Relaxed structures: CoPd2Ni6

In CoPd2Ni6, every Pd atom was replaced by Mn or Pt. Each began in the structure of CoPd2Ni6, and the atoms and the lattice relaxed within its symmetry.

CoMn2Ni6 (C2/m), held on the lattice of CoPd2Ni6, spin-polarized, relaxed in PBEsol (VASP):
{"group": "C2/m", "cell": {"a": 10.716, "b": 3.557, "c": 5.681, "beta": 108.42}, "sites": [["Co", "2a", 0, 0, 0], ["Mn", "4i", 0.0568, 0.5, 0.3223], ["Ni", "4i", 0.1127, 0, 0.6683], ["Ni", "4i", 0.1692, 0.5, 0.0008], ["Ni", "4i", 0.2227, 0, 0.3303]]}
